Crystal record: Au6CdZrSeS5 (P1)

This crystal was built from Au6CdZrSe6 (R3; itself made from SmCu3Te3 by substitution) by replacing 83.3% of the Se by S in an ordered pattern.

How was it computed?
VASP relaxed the cell in PBEsol, with PBE PAW potentials (S, Se, Zr_sv, Cd, Au), a 450 eV cutoff, Gaussian smearing of 0.02 eV. That geometry also served for the hybrid PBE0@PBE (GPAW).

Computing times, on virtual CPUs of a shared server
Method | k-points | One run
PBEsol (VASP) | 4×4×4 | not given
PBE0@PBE (GPAW) | 2×2×2 | 2.3 min on 4 CPUs
One run is the wall time to compute the 14-atom cell from scratch, at fixed geometry with those k-points, plus any analysis of its bands, orbitals and charges, which differs between methods.

The formation energy's elemental references include the S8 molecule.

Where are the atoms?
The crystal is triclinic, P1 (No. 1), with a = 7.677 Å, b = 7.687 Å, c = 7.718 Å, α = 90.9°, β = 118.9°, γ = 119.8°. Its sites are S (0.795, 0.301, 0.096), (0.604, 0.290, 0.506), (0.504, 0.672, 0.573), (0.753, 0.697, 0.160), (0.106, 0.690, 0.937); Se (0.195, 0.303, 0.712); Zr (0.626, 0.428, 0.809); Cd (0.427, 0.642, 0.210); Au (0.291, 0.972, 0.226), (0.900, 0.946, 0.688), (0.756, 0.983, 0.064), (0.355, 0.036, 0.900), (0.125, 0.025, 0.454), (0.564, 0.015, 0.667).

What is known of its stability?
Its PBEsol energy of mixing from Au6CdZrSe6 and Au6CdZrS6 in the R3 structure is +4 meV/atom.

What does the calculation predict?
Property | PBEsol | PBE0@PBE
Band gap (eV) | 0.47 | 1.80
Formation energy (eV/atom) | −0.279 | n/a
Volume per atom (Å³) | 23.26 | n/a
Harmonic-mean electron mass (m_e) | 0.313 | n/a

In PBEsol the gap is indirect; the valence edge is mainly Au d and S p. Local-orbital WC in the program SIESTA has no result, as its relaxation didn't settle in 14 steps. The machine-learned potential MACE-MPA-0+D3(BJ) has no result, as it relaxes the crystal to another structure.